Relaxed structures: Mo3SnS5Se3

In Mo3SnS5Se3, every Sn atom was replaced by Ti or W. Each began in the structure of Mo3SnS5Se3, and the atoms and the lattice relaxed within its symmetry.

Mo3WS5Se3 (P3m1), relaxed in PBE+D3(BJ) (GPAW):
{"group": "P3m1", "cell": {"a": 3.195, "c": 24.666}, "sites": [["Mo", "1a", 0, 0, 0.1264], ["Mo", "1c", "2/3", "1/3", 0.3788], ["Mo", "1c", "2/3", "1/3", 0.8749], ["S", "1a", 0, 0, 0.4411], ["S", "1c", "2/3", "1/3", 0.0635], ["S", "1c", "2/3", "1/3", 0.1893], ["S", "1c", "2/3", "1/3", 0.559], ["S", "1c", "2/3", "1/3", 0.6856], ["Se", "1a", 0, 0, 0.3093], ["Se", "1a", 0, 0, 0.8058], ["Se", "1a", 0, 0, 0.944], ["W", "1a", 0, 0, 0.6223]]}
